Relaxed structures: YSc4N5

The amount of C in YSc4N5 was varied, by putting it in place of one N atom (site 3 of 3) in cells of 30 and 10 atoms. In each cell the atoms and the lattice relaxed.

C substituting for N (site 3 of 3) in YSc4N5 (R-3m), 6.67% C, spin-polarized, relaxed in PBEsol (VASP):
{"group": "C2/m", "cell": {"a": 5.594, "b": 9.688, "c": 13.287, "beta": 98.09}, "sites": [["C", "2d", 0, 0.5, 0.5], ["N", "4h", 0, 0.1667, 0.5], ["N", "4i", 0.1005, 0, 0.3036], ["N", "4i", 0.2032, 0.5, 0.1097], ["N", "8j", 0.1017, 0.3329, 0.3036], ["N", "8j", 0.2033, 0.1666, 0.1097], ["Sc", "4i", 0.0973, 0.5, 0.7922], ["Sc", "4i", 0.1955, 0, 0.5981], ["Sc", "8j", 0.0975, 0.1667, 0.7929], ["Sc", "8j", 0.2012, 0.3314, 0.5982], ["Y", "2a", 0, 0, 0], ["Y", "4g", 0, 0.3334, 0]]}

C substituting for N (site 3 of 3) in YSc4N5 (R-3m), 20% C, relaxed in PBEsol (VASP):
10
Lattice="-3.2282 0 0 -1.6141 2.7957 0 0 -1.8638 -13.3573" pbc="T T T"
N -3.228 0 -11.913
Sc -1.614 -0.932 -10.633
N -1.614 0.932 -9.357
Sc -3.228 0 -8.078
C -1.614 -0.932 -6.679
Sc -1.614 0.932 -5.279
N -3.228 0 -4.001
Sc -3.228 1.864 -2.724
N -1.614 0.932 -1.444
Y 0 0 0
